Relaxed structures: WSSe

Sheets with different numbers of (0001) layers were taken from layered WSSe, stacked as in the bulk. Indices refer to the conventional cell of the ordered crystal (R3m). Each sheet stands free in vacuum, and its atoms and in-plane lattice relaxed.

A sheet of WSSe (R3m), 2 layers, relaxed in PBE+D3(BJ) (GPAW):
6
Lattice="3.2183 0 0 -1.6092 2.7871 0 0 0 22.4646" pbc="T T F"
S 1.609 0.929 6.469
W 0 1.858 8.014
Se 1.609 0.929 9.73
S 0 0 12.732
W 1.609 0.929 14.274
Se 0 0 15.993

A sheet of WSSe (R3m), 4 layers, relaxed in PBE+D3(BJ) (GPAW):
12
Lattice="3.2178 0 0 -1.6089 2.7867 0 0 0 34.8798" pbc="T T F"
S 1.609 0.929 6.415
W 0 1.858 7.959
Se 1.609 0.929 9.676
S 0 0 12.675
W 1.609 0.929 14.217
Se 0 0 15.933
S 0 1.858 18.941
W 0 0 20.483
Se 0 1.858 22.199
S 1.609 0.929 25.205
W 0 1.858 26.747
Se 1.609 0.929 28.467
